Computed properties of SnWS2Se2 (P2/m)

SnWS2Se2 was modelled from SnMoS2Se2 (P2/m; itself made from SnS2 by substitution) by replacing Mo by W.

Method
We optimised the atoms and lattice with plane-wave rev-vdW-DF2 in VASP, keeping the symmetry.

Computing times, on virtual CPUs of a shared server
Method | k-points | One run
rev-vdW-DF2 (VASP) | 6×10×5 | 2.1 min on 2 CPUs
MS2 (VASP) | 6×10×5 | 3.5 min on 2 CPUs
One run is the wall time to compute the 6-atom cell from scratch, at fixed geometry with those k-points, plus any analysis of its bands, orbitals and charges, which differs between methods.

A machine-learned potential finds that this structure, once disturbed, distorts and gains at least 34 meV per atom. The density of states is a broadened average over interpolated bands, and can be 20% or more from the value at the Fermi level itself. The formation energy's elemental references include the S8 molecule.

Structure
The crystal is monoclinic (P2/m). Its primitive cell in extended XYZ format, in Å:
6
Lattice="5.7154 0 -0.1922 0 3.4833 0 -0.166 0 6.7844" pbc="T T T"
S 4.259 0 4.232
S 1.29 0 2.36
Se 1.48 1.742 5.36
Se 4.07 1.742 1.232
W -0.083 1.742 3.392
Sn 0 0 0

Properties
Method | Formation energy (eV/atom) | Volume per atom (Å³) | Density of states at E_F (states/eV per atom)
rev-vdW-DF2 | −0.406 | 22.49 | 0.40

It has no band gap in rev-vdW-DF2, and the states at the Fermi level are mainly W d and Se p.